Relaxed structures: CaScTaIr2

In CaScTaIr2, every Ir atom was replaced by Cu, Pt or Au. Each began in the structure of CaScTaIr2, and the atoms and the lattice relaxed within its symmetry.

CaScTaIr2 (I-4m2), relaxed in WC (GPAW):
{"group": "I-4m2", "cell": {"a": 4.345, "c": 10.903}, "sites": [["Ca", "2a", 0, 0, 0], ["Ir", "4e", 0, 0, 0.3822], ["Sc", "2d", 0, 0.5, 0.75], ["Ta", "2c", 0, 0.5, 0.25]]}

CaScTaIr2 (I-4m2), relaxed in rSCAN (VASP):
{"group": "I-4m2", "cell": {"a": 4.367, "c": 10.994}, "sites": [["Ca", "2a", 0, 0, 0], ["Ir", "4e", 0, 0, 0.3819], ["Sc", "2d", 0, 0.5, 0.75], ["Ta", "2c", 0, 0.5, 0.25]]}

CaScTaIr2 (I-4m2), relaxed in OFR2 (VASP):
{"group": "I-4m2", "cell": {"a": 4.347, "c": 10.921}, "sites": [["Ca", "2a", 0, 0, 0], ["Ir", "4e", 0, 0, 0.3821], ["Sc", "2d", 0, 0.5, 0.75], ["Ta", "2c", 0, 0.5, 0.25]]}

CaScTaIr2 (I-4m2), relaxed in HISS (our DFT code):
{"group": "I-4m2", "cell": {"a": 4.357, "c": 10.968}, "sites": [["Ca", "2a", 0, 0, 0], ["Ir", "4e", 0, 0, 0.3821], ["Sc", "2d", 0, 0.5, 0.75], ["Ta", "2c", 0, 0.5, 0.25]]}

CaScTaIr2 (I-4m2), relaxed in HSE06 (our DFT code):
{"group": "I-4m2", "cell": {"a": 4.362, "c": 10.978}, "sites": [["Ca", "2a", 0, 0, 0], ["Ir", "4e", 0, 0, 0.3818], ["Sc", "2d", 0, 0.5, 0.75], ["Ta", "2c", 0, 0.5, 0.25]]}

CaScTaIr2 (I-4m2), relaxed in optB88-vdW (SIESTA):
{"group": "I-4m2", "cell": {"a": 4.371, "c": 10.995}, "sites": [["Ca", "2a", 0, 0, 0], ["Ir", "4e", 0, 0, 0.3814], ["Sc", "2d", 0, 0.5, 0.75], ["Ta", "2c", 0, 0.5, 0.25]]}

CaScTaCu2 (I-4m2), relaxed in PBEsol (our DFT code) (doubtful: two programs disagree under PBEsol):
{"group": "I-4m2", "cell": {"a": 4.256, "c": 10.838}, "sites": [["Ca", "2a", 0, 0, 0], ["Cu", "4e", 0, 0, 0.3915], ["Sc", "2d", 0, 0.5, 0.75], ["Ta", "2c", 0, 0.5, 0.25]]}

CaScTaCu2 (I-4m2), relaxed in WC (GPAW) (doubtful: it relaxed to a cell whose proportions differ from the given one's by over 8%):
{"group": "I-4m2", "cell": {"a": 4.164, "c": 11.416}, "sites": [["Ca", "2a", 0, 0, 0], ["Cu", "4e", 0, 0, 0.3946], ["Sc", "2d", 0, 0.5, 0.75], ["Ta", "2c", 0, 0.5, 0.25]]}

CaScTaCu2 (I-4m2), relaxed in rSCAN (VASP):
{"group": "I-4m2", "cell": {"a": 4.308, "c": 10.876}, "sites": [["Ca", "2a", 0, 0, 0], ["Cu", "4e", 0, 0, 0.391], ["Sc", "2d", 0, 0.5, 0.75], ["Ta", "2c", 0, 0.5, 0.25]]}

CaScTaCu2 (I-4m2), relaxed in HISS (our DFT code) (doubtful: it relaxed to a cell whose proportions differ from the given one's by over 8%):
{"group": "I-4m2", "cell": {"a": 4.216, "c": 11.814}, "sites": [["Ca", "2a", 0, 0, 0], ["Cu", "4e", 0, 0, 0.3946], ["Sc", "2d", 0, 0.5, 0.75], ["Ta", "2c", 0, 0.5, 0.25]]}

CaScTaCu2 (I-4m2), relaxed in HSE06 (our DFT code) (doubtful: it relaxed to a cell whose proportions differ from the given one's by over 8%):
{"group": "I-4m2", "cell": {"a": 4.229, "c": 11.627}, "sites": [["Ca", "2a", 0, 0, 0], ["Cu", "4e", 0, 0, 0.3934], ["Sc", "2d", 0, 0.5, 0.75], ["Ta", "2c", 0, 0.5, 0.25]]}

CaScTaCu2 (I-4m2), relaxed in optB88-vdW (SIESTA) (doubtful: it relaxed to a cell whose proportions differ from the given one's by over 8%):
{"group": "I-4m2", "cell": {"a": 4.18, "c": 11.541}, "sites": [["Ca", "2a", 0, 0, 0], ["Cu", "4e", 0, 0, 0.3952], ["Sc", "2d", 0, 0.5, 0.75], ["Ta", "2c", 0, 0.5, 0.25]]}

CaScTaPt2 (I-4m2), relaxed in PBEsol (our DFT code):
{"group": "I-4m2", "cell": {"a": 4.492, "c": 10.482}, "sites": [["Ca", "2a", 0, 0, 0], ["Pt", "4e", 0, 0, 0.376], ["Sc", "2d", 0, 0.5, 0.75], ["Ta", "2c", 0, 0.5, 0.25]]}

CaScTaPt2 (I-4m2), relaxed in WC (GPAW):
{"group": "I-4m2", "cell": {"a": 4.496, "c": 10.528}, "sites": [["Ca", "2a", 0, 0, 0], ["Pt", "4e", 0, 0, 0.3761], ["Sc", "2d", 0, 0.5, 0.75], ["Ta", "2c", 0, 0.5, 0.25]]}

CaScTaPt2 (I-4m2), relaxed in rSCAN (VASP):
{"group": "I-4m2", "cell": {"a": 4.521, "c": 10.574}, "sites": [["Ca", "2a", 0, 0, 0], ["Pt", "4e", 0, 0, 0.3759], ["Sc", "2d", 0, 0.5, 0.75], ["Ta", "2c", 0, 0.5, 0.25]]}

CaScTaPt2 (I-4m2), relaxed in HISS (our DFT code):
{"group": "I-4m2", "cell": {"a": 4.523, "c": 10.497}, "sites": [["Ca", "2a", 0, 0, 0], ["Pt", "4e", 0, 0, 0.3761], ["Sc", "2d", 0, 0.5, 0.75], ["Ta", "2c", 0, 0.5, 0.25]]}

CaScTaPt2 (I-4m2), relaxed in HSE06 (our DFT code):
{"group": "I-4m2", "cell": {"a": 4.524, "c": 10.533}, "sites": [["Ca", "2a", 0, 0, 0], ["Pt", "4e", 0, 0, 0.3759], ["Sc", "2d", 0, 0.5, 0.75], ["Ta", "2c", 0, 0.5, 0.25]]}

CaScTaPt2 (I-4m2), relaxed in optB88-vdW (SIESTA):
{"group": "I-4m2", "cell": {"a": 4.516, "c": 10.663}, "sites": [["Ca", "2a", 0, 0, 0], ["Pt", "4e", 0, 0, 0.3756], ["Sc", "2d", 0, 0.5, 0.75], ["Ta", "2c", 0, 0.5, 0.25]]}

CaScTaAu2 (I-4m2), relaxed in PBEsol (our DFT code):
{"group": "I-4m2", "cell": {"a": 4.377, "c": 11.665}, "sites": [["Au", "4e", 0, 0, 0.3864], ["Ca", "2a", 0, 0, 0], ["Sc", "2d", 0, 0.5, 0.75], ["Ta", "2c", 0, 0.5, 0.25]]}

CaScTaAu2 (I-4m2), relaxed in WC (GPAW):
{"group": "I-4m2", "cell": {"a": 4.314, "c": 12.072}, "sites": [["Au", "4e", 0, 0, 0.3887], ["Ca", "2a", 0, 0, 0], ["Sc", "2d", 0, 0.5, 0.75], ["Ta", "2c", 0, 0.5, 0.25]]}

CaScTaAu2 (I-4m2), relaxed in rSCAN (VASP):
{"group": "I-4m2", "cell": {"a": 4.427, "c": 11.721}, "sites": [["Au", "4e", 0, 0, 0.3854], ["Ca", "2a", 0, 0, 0], ["Sc", "2d", 0, 0.5, 0.75], ["Ta", "2c", 0, 0.5, 0.25]]}

CaScTaAu2 (I-4m2), relaxed in OFR2 (VASP):
{"group": "I-4m2", "cell": {"a": 4.397, "c": 11.618}, "sites": [["Au", "4e", 0, 0, 0.3856], ["Ca", "2a", 0, 0, 0], ["Sc", "2d", 0, 0.5, 0.75], ["Ta", "2c", 0, 0.5, 0.25]]}

CaScTaAu2 (I-4m2), relaxed in HISS (our DFT code):
{"group": "I-4m2", "cell": {"a": 4.357, "c": 12.18}, "sites": [["Au", "4e", 0, 0, 0.3885], ["Ca", "2a", 0, 0, 0], ["Sc", "2d", 0, 0.5, 0.75], ["Ta", "2c", 0, 0.5, 0.25]]}

CaScTaAu2 (I-4m2), relaxed in HSE06 (our DFT code):
{"group": "I-4m2", "cell": {"a": 4.444, "c": 11.709}, "sites": [["Au", "4e", 0, 0, 0.3847], ["Ca", "2a", 0, 0, 0], ["Sc", "2d", 0, 0.5, 0.75], ["Ta", "2c", 0, 0.5, 0.25]]}

CaScTaAu2 (I-4m2), held on the lattice of CaScTaIr2, relaxed in r2SCAN (our DFT code):
{"group": "I-4m2", "cell": {"a": 4.368, "c": 10.958}, "sites": [["Au", "4e", 0, 0, 0.3836], ["Ca", "2a", 0, 0, 0], ["Sc", "2d", 0, 0.5, 0.75], ["Ta", "2c", 0, 0.5, 0.25]]}

CaScTaAu2 (I-4m2), held on the lattice of CaScTaIr2, relaxed in PBEsol (our DFT code):
{"group": "I-4m2", "cell": {"a": 4.336, "c": 10.903}, "sites": [["Au", "4e", 0, 0, 0.3841], ["Ca", "2a", 0, 0, 0], ["Sc", "2d", 0, 0.5, 0.75], ["Ta", "2c", 0, 0.5, 0.25]]}

CaScTaAu2 (I-4m2), held on the lattice of CaScTaIr2, relaxed in WC (GPAW):
{"group": "I-4m2", "cell": {"a": 4.346, "c": 10.902}, "sites": [["Au", "4e", 0, 0, 0.3835], ["Ca", "2a", 0, 0, 0], ["Sc", "2d", 0, 0.5, 0.75], ["Ta", "2c", 0, 0.5, 0.25]]}

CaScTaAu2 (I-4m2), held on the lattice of CaScTaIr2, relaxed in rSCAN (VASP):
{"group": "I-4m2", "cell": {"a": 4.367, "c": 10.993}, "sites": [["Au", "4e", 0, 0, 0.3839], ["Ca", "2a", 0, 0, 0], ["Sc", "2d", 0, 0.5, 0.75], ["Ta", "2c", 0, 0.5, 0.25]]}

CaScTaAu2 (I-4m2), held on the lattice of CaScTaIr2, relaxed in HISS (our DFT code):
{"group": "I-4m2", "cell": {"a": 4.357, "c": 10.966}, "sites": [["Au", "4e", 0, 0, 0.3835], ["Ca", "2a", 0, 0, 0], ["Sc", "2d", 0, 0.5, 0.75], ["Ta", "2c", 0, 0.5, 0.25]]}

CaScTaAu2 (I-4m2), held on the lattice of CaScTaIr2, relaxed in HSE06 (our DFT code):
{"group": "I-4m2", "cell": {"a": 4.362, "c": 10.977}, "sites": [["Au", "4e", 0, 0, 0.3837], ["Ca", "2a", 0, 0, 0], ["Sc", "2d", 0, 0.5, 0.75], ["Ta", "2c", 0, 0.5, 0.25]]}

CaScTaAu2 (I-4m2), held on the lattice of CaScTaIr2, relaxed in optB88-vdW (SIESTA):
{"group": "I-4m2", "cell": {"a": 4.371, "c": 10.996}, "sites": [["Au", "4e", 0, 0, 0.3839], ["Ca", "2a", 0, 0, 0], ["Sc", "2d", 0, 0.5, 0.75], ["Ta", "2c", 0, 0.5, 0.25]]}
